Relaxed structures: TaVO5

In TaVO5, one V atom in 4 was replaced by Al or Cr. All runs used one cell of 28 atoms, in which the atoms and the lattice relaxed.

Al substituting for V in TaVO5 (Pnma), 1 in 4, spin-polarized, relaxed in r2SCAN:
28
Lattice="0 5.5558 0 -0.022 0 6.9788 11.9354 0 -0.0376" pbc="T T T"
V 7.84 4.167 0.21
O 2.44 1.389 0.264
Ta 0.764 1.389 1.049
O 7.487 2.794 1.129
O 7.487 5.54 1.129
O 5.153 1.389 1.199
O 10.966 1.389 2.167
Ta 6.61 1.389 2.4
O 1.371 2.787 2.413
O 1.371 5.547 2.413
O 8.43 1.389 3.274
V 1.801 4.167 3.282
O 5.985 2.787 3.514
O 3.512 4.167 3.545
O 5.985 5.546 3.514
V 10.103 1.389 3.608
O 10.508 2.784 4.519
O 10.508 5.55 4.519
Ta 5.109 4.167 4.68
O 0.976 4.167 4.774
O 4.451 0.003 5.788
O 4.451 2.775 5.788
O 6.816 4.167 5.803
Ta 11.213 4.167 5.797
O 9.474 4.167 6.714
Al 4.088 1.389 6.782
O 11.902 2.781 6.922
O 11.902 5.553 6.922

Al substituting for V in TaVO5 (Pnma), 1 in 4, spin-polarized, relaxed in r2SCAN+rVV10:
28
Lattice="0 5.5408 0 -0.0358 0 6.9543 11.8989 0 -0.0611" pbc="T T T"
V 7.826 4.156 0.195
O 2.426 1.385 0.287
Ta 0.751 1.385 1.065
O 7.496 2.783 1.124
O 7.496 5.528 1.124
O 5.142 1.385 1.167
O 10.867 1.385 2.088
Ta 6.59 1.385 2.368
O 1.316 2.774 2.441
O 1.316 5.537 2.441
O 8.388 1.385 3.3
V 1.788 4.156 3.289
O 5.961 2.782 3.484
O 3.504 4.156 3.473
O 5.961 5.53 3.484
V 10.067 1.385 3.561
O 10.513 2.781 4.452
O 10.513 5.53 4.452
Ta 5.085 4.156 4.643
O 1.024 4.156 4.81
O 4.392 0.003 5.739
O 4.392 2.768 5.739
Ta 11.182 4.156 5.746
O 6.769 4.156 5.781
O 9.434 4.156 6.64
Al 4.047 1.385 6.743
O 11.849 2.773 6.881
O 11.849 5.538 6.881

Cr substituting for V in TaVO5 (Pnma), 1 in 4, spin-polarized, relaxed in r2SCAN:
28
Lattice="0 5.5667 0 0.0043 0 6.9546 11.8587 0 0.0074" pbc="T T T"
O 2.44 1.392 0.145
V 7.756 4.175 0.225
Ta 0.725 1.392 1.064
O 7.373 2.789 1.106
O 7.373 5.561 1.106
O 4.99 1.392 1.249
O 10.988 1.392 2.266
O 1.508 2.789 2.35
O 1.508 5.561 2.35
Ta 6.597 1.392 2.37
V 1.837 4.175 3.25
O 8.356 1.392 3.253
O 5.921 0.003 3.496
O 5.921 2.781 3.496
V 10.025 1.392 3.683
O 3.499 4.175 3.733
O 10.363 0.005 4.591
O 10.363 2.778 4.591
Ta 5.252 4.175 4.576
O 0.881 4.175 4.667
O 6.856 4.175 5.725
O 4.478 2.797 5.927
Ta 11.157 4.175 5.859
O 4.478 5.553 5.927
Cr 4.121 1.392 6.728
O 9.437 4.175 6.802
O 0.012 2.787 6.941
O 0.012 5.563 6.941

Cr substituting for V in TaVO5 (Pnma), 1 in 4, spin-polarized, relaxed in PBEsol:
28
Lattice="0 5.5444 0 0.0107 0 6.9713 11.8869 0 0.0183" pbc="T T T"
O 2.466 1.386 0.183
V 7.773 4.158 0.226
Ta 0.719 1.386 1.095
O 7.398 2.774 1.118
O 7.398 5.542 1.118
O 5.023 1.386 1.226
O 11.011 1.386 2.278
O 1.506 0 2.359
Ta 6.642 1.386 2.403
O 1.506 2.772 2.359
O 8.381 1.386 3.284
V 1.843 4.158 3.267
O 5.931 2.774 3.498
O 5.931 5.542 3.498
V 10.057 1.386 3.707
O 3.499 4.158 3.73
O 10.404 0.005 4.611
O 10.404 2.767 4.611
Ta 5.248 4.158 4.612
O 0.885 4.158 4.683
O 6.856 4.158 5.758
O 4.488 0.018 5.896
O 4.488 2.755 5.896
Ta 11.193 4.158 5.892
Cr 4.13 1.386 6.778
O 9.463 4.158 6.801
O 0.025 0 6.96
O 0.025 2.772 6.96

Cr substituting for V in TaVO5 (Pnma), 1 in 4, spin-polarized, relaxed in r2SCAN+rVV10:
28
Lattice="0 5.5576 0 0.009 0 6.9334 11.8358 0 0.0154" pbc="T T T"
O 2.428 1.389 0.119
V 7.743 4.168 0.225
Ta 0.724 1.389 1.061
O 7.345 2.78 1.097
O 7.345 5.557 1.097
O 4.954 1.389 1.269
O 10.961 1.389 2.262
O 1.514 2.78 2.34
O 1.514 5.556 2.34
Ta 6.58 1.389 2.366
V 1.843 4.168 3.239
O 8.336 1.389 3.251
O 5.911 0.003 3.491
O 5.911 2.776 3.491
V 10.002 1.389 3.679
O 3.5 4.168 3.722
O 10.339 0.001 4.585
O 10.339 2.778 4.585
Ta 5.248 4.168 4.574
O 0.889 4.168 4.657
O 6.876 4.168 5.69
Ta 11.139 4.168 5.848
O 4.487 2.798 5.924
O 4.487 5.538 5.924
Cr 4.117 1.389 6.716
O 9.432 4.168 6.813
O 0.017 2.782 6.919
O 0.017 5.554 6.919
